Relaxed structures: SrVO3

In SrVO3, the spins of the V atoms were started parallel, alternating in sign from one plane of V to the next, or absent. The atoms, the lattice and the sizes of the moments relaxed in each state.

SrVO3 (Pm-3m), spins ferromagnetic, unstable to distortion according to a learned potential, relaxed in r2SCAN (VASP) (doubtful):
{"group": "Pm-3m", "cell": {"a": 3.85}, "sites": [["O", "3c", 0, 0.5, 0.5], ["Sr", "1a", 0, 0, 0], ["V", "1b", 0.5, 0.5, 0.5]]}

SrVO3 (Pm-3m), no spin, relaxed in r2SCAN (VASP):
{"group": "Pm-3m", "cell": {"a": 3.838}, "sites": [["O", "3c", 0, 0.5, 0.5], ["Sr", "1a", 0, 0, 0], ["V", "1b", 0.5, 0.5, 0.5]]}
